Relaxed structures: Sn3GeSi2N8

In Sn3GeSi2N8, every Sn atom was replaced by Zr, Hf or Pb. Each began in the structure of Sn3GeSi2N8, and the atoms and the lattice relaxed within its symmetry.

Pb3GeSi2N8 (Pm), held on the lattice of Sn3GeSi2N8, relaxed in PBEsol (VASP):
{"group": "Pm", "cell": {"a": 8.233, "b": 3.176, "c": 8.263, "beta": 119.51}, "sites": [["Ge", "1a", 0.2794, 0, 0.4349], ["N", "1a", 0.0352, 0, 0.2495], ["N", "1a", 0.226, 0, 0.9645], ["N", "1a", 0.3314, 0, 0.6774], ["N", "1a", 0.7235, 0, 0.7677], ["N", "1b", 0.0369, 0.5, 0.6498], ["N", "1b", 0.3757, 0.5, 0.3972], ["N", "1b", 0.6038, 0.5, 0.9623], ["N", "1b", 0.671, 0.5, 0.3334], ["Pb", "1b", 0.3876, 0.5, 0.1302], ["Pb", "1b", 0.7468, 0.5, 0.616], ["Pb", "1b", 0.8657, 0.5, 0.242], ["Si", "1a", 0.1524, 0, 0.7297], ["Si", "1a", 0.5646, 0, 0.8452]]}
